Crystal record: TmGdMo12P7 (P-6)

The starting structure is that of Tm2Mn12P7 (P-6), with the Tm on one of its sites replaced by Gd, and Mn replaced by Mo.

Method
VASP relaxed the atoms and the lattice in PBE+U, with PBE PAW potentials (P, Mo_pv, Gd, Tm_3), a 520 eV cutoff, Gaussian smearing of 0.1 eV, U = 6 eV on Gd f and 3×3×8 k-points along the computed cell's own vectors. The spins are collinear and spin–orbit coupling is left out, so no moment has an orbital part. An atom's moment is the part within a sphere round it, so the atoms' moments needn't add up to the cell's.

Computing times, on virtual CPUs of a shared Intel Xeon server
Method | k-points | Work | Runs | Total CPU time
PBE+U (VASP) | 3×3×8 | 1 cell of 21 atoms, relaxed | 3 | 3.1 h
A total includes any relaxation, mostly from another method's geometry, and further runs for band edges, spin states, other properties or references, whose cells and meshes can differ.

The atoms moved far, or the cell changed much in shape, as it relaxed. So its bonds may not be those of the starting structure. The 4f electrons of Tm are frozen in the core, as in Tm³⁺, so no computed moment includes theirs. By Hund's rules the free ion has 7 μB, from spin and orbit together, and a crystal's field can lower that. The PBE+U formation energy is against the pure elements, each relaxed by the same method, and has no fitted corrections. In a test on known compounds, such values lay typically 0.05 eV per atom from measured enthalpies, and over 0.18 in one case of ten. It doesn't show whether the crystal is stable against other compounds.

Structure
The crystal is hexagonal (P-6). Its 21-atom cell in POSCAR format:
TmGdMo12P7
1.0
10.6262 0 0
-5.3131 9.2025 0
0 0 3.3093
P Mo Gd Tm
7 12 1 1
Direct
0.5339 0.6205 0
0.3795 0.9134 0
0.0866 0.4661 0
0.9676 0.7639 0.5
0.2361 0.2037 0.5
0.7963 0.0324 0.5
0.6667 0.3333 0
0.2962 0.3926 0
0.6074 0.9037 0
0.0963 0.7038 0
0.7875 0.6006 0
0.3994 0.1869 0
0.8131 0.2125 0
0.7169 0.7641 0.5
0.2359 0.9528 0.5
0.0472 0.2831 0.5
0.5437 0.4343 0.5
0.5657 0.1094 0.5
0.8906 0.4563 0.5
0 0 0
0.3333 0.6667 0.5

Spin moments in μB, without the 4f electrons of Tm, in the same order of atoms:
PBE+U: 0.00 0.00 0.00 −0.01 −0.01 −0.01 0.00 0.00 0.00 0.00 −0.01 −0.01 −0.01 −0.01 −0.01 −0.01 0.00 0.00 0.00 6.89 0.00

Results
Property | Method and value
Net spin moment of the 21-atom cell, without the 4f electrons of Tm | PBE+U gives 7.04 μB
Formation energy | PBE+U gives −0.517 eV/atom
Volume | PBE+U gives 15.41 Å³ per atom

In PBE+U the state given has parallel spins, and no gap or one of under 0.1 eV. Its spins started with sizes of 7 μB on Gd. The crystal was relaxed from a start with parallel spins. No other order was tried, so the true one is left open. The relaxation kept the symmetry of the atoms and their starting spins. Any distortions of under 0.02 Å were then averaged out.